Computed properties of Sr3CaZn2N3Cl3 (Cm)

Sr3CaZn2N3Cl3 was built from SrCaNI (P63mc) by replacing I by Cl, then relaxing it anew from a structure of space group R3m, then replacing 66.7% of the Ca by Zn in an ordered pattern.

PBEsol: plane-wave DFT (our DFT code), gave the structure
HSE06: hybrid DFT (Quantum ESPRESSO), at the PBEsol geometry
PET-MAD-S 1.6+D3(BJ): machine-learned potential, relaxed for itself

Computing times, on virtual CPUs of a shared AMD EPYC server
Method | k-points | One run
PBEsol (our DFT code) | 5×5×4 | 69 s on 1 CPU
r2SCAN (our DFT code) | 5×5×4 | 61 s on 1 CPU
HISS (our DFT code) | 3×3×2 | 77 s on 1 CPU
HSE06 (Quantum ESPRESSO) | 3×3×2 | not given
PET-MAD-S 1.6+D3(BJ) | n/a | under 1 s on 1 CPU
One run is the wall time to compute the 12-atom cell from scratch, at fixed geometry with those k-points, plus any analysis of its bands, orbitals and charges, which differs between methods.

Method | Band gap (eV) | Formation energy (eV/atom) | Volume per atom (Å³) | Mean static permittivity
PBEsol | 1.74 | −1.179 | 18.97 | 12.2
HSE06 | 2.80 | n/a | n/a | n/a
PET-MAD-S 1.6+D3(BJ) | n/a | −1.409 | 19.21 | n/a

In PBEsol the gap is direct in this ordered cell; the valence edge is mainly N p.

At 0 K, PBEsol finds no imaginary vibration at the zone centre. Its PBEsol energy of mixing from SrCaNCl and SrZnNCl in the R3m structure is −47 meV/atom.

{"space_group": "Cm (No. 8)", "abc_angstrom": [6.235, 10.788, 7.11], "angles": [90, 107.77, 90], "sites": [["N", "4b", 0.4407, 0.1744, 0.8064], ["N", "2a", 0.9183, 0, 0.8069], ["Zn", "4b", 0.2359, 0.3335, 0.7192], ["Ca", "2a", 0.1972, 0, 0.6051], ["Sr", "4b", 0.1809, 0.1607, 0.0217], ["Sr", "2a", 0.6625, 0, 0.0221], ["Cl", "4b", 0.4448, 0.333, 0.3191], ["Cl", "2a", 0.4524, 0, 0.3384]]}